Relaxed structures: GeSc2Te4

The crystal structure of GeSc2Te4 was changed from R3m to I-4m2 or R-3m. The composition was held, and the atoms and the lattice relaxed within each structure's symmetry.

GeSc2Te4 (R3m), relaxed in LDA (SIESTA):
{"group": "R3m", "cell": {"a": 4.017, "c": 41.035}, "sites": [["Ge", "3a", 0, 0, 0.429], ["Sc", "3a", 0, 0, 0.5763], ["Sc", "3a", 0, 0, 0.9984], ["Te", "3a", 0, 0, 0.1321], ["Te", "3a", 0, 0, 0.288], ["Te", "3a", 0, 0, 0.7049], ["Te", "3a", 0, 0, 0.8713]]}

GeSc2Te4 (I-4m2), relaxed in r2SCAN+rVV10 (VASP):
{"group": "I-4m2", "cell": {"a": 5.886, "c": 11.652}, "sites": [["Ge", "2a", 0, 0, 0], ["Sc", "2b", 0, 0, 0.5], ["Sc", "2d", 0, 0.5, 0.75], ["Te", "4e", 0, 0, 0.253], ["Te", "4f", 0, 0.5, 0.0003]]}

GeSc2Te4 (I-4m2), relaxed in rev-vdW-DF2 (VASP):
{"group": "I-4m2", "cell": {"a": 5.882, "c": 11.646}, "sites": [["Ge", "2a", 0, 0, 0], ["Sc", "2b", 0, 0, 0.5], ["Sc", "2d", 0, 0.5, 0.75], ["Te", "4e", 0, 0, 0.2537], ["Te", "4f", 0, 0.5, 0.0013]]}

GeSc2Te4 (I-4m2), relaxed in LDA (SIESTA):
{"group": "I-4m2", "cell": {"a": 5.801, "c": 11.489}, "sites": [["Ge", "2a", 0, 0, 0], ["Sc", "2b", 0, 0, 0.5], ["Sc", "2d", 0, 0.5, 0.75], ["Te", "4e", 0, 0, 0.2537], ["Te", "4f", 0, 0.5, 0.0017]]}

GeSc2Te4 (R-3m), unstable to distortion according to a learned potential, relaxed in r2SCAN+rVV10 (VASP):
{"group": "R-3m", "cell": {"a": 3.922, "c": 49.147}, "sites": [["Ge", "3a", 0, 0, 0], ["Sc", "6c", 0, 0, 0.1349], ["Te", "6c", 0, 0, 0.2991], ["Te", "6c", 0, 0, 0.435]]}

GeSc2Te4 (R-3m), unstable to distortion according to a learned potential, relaxed in rev-vdW-DF2 (VASP):
{"group": "R-3m", "cell": {"a": 3.915, "c": 47.487}, "sites": [["Ge", "3a", 0, 0, 0], ["Sc", "6c", 0, 0, 0.136], ["Te", "6c", 0, 0, 0.2969], ["Te", "6c", 0, 0, 0.4344]]}

GeSc2Te4 (R-3m), unstable to distortion according to a learned potential, relaxed in LDA (SIESTA):
{"group": "R-3m", "cell": {"a": 3.881, "c": 45.792}, "sites": [["Ge", "3a", 0, 0, 0], ["Sc", "6c", 0, 0, 0.1369], ["Te", "6c", 0, 0, 0.2957], ["Te", "6c", 0, 0, 0.4348]]}
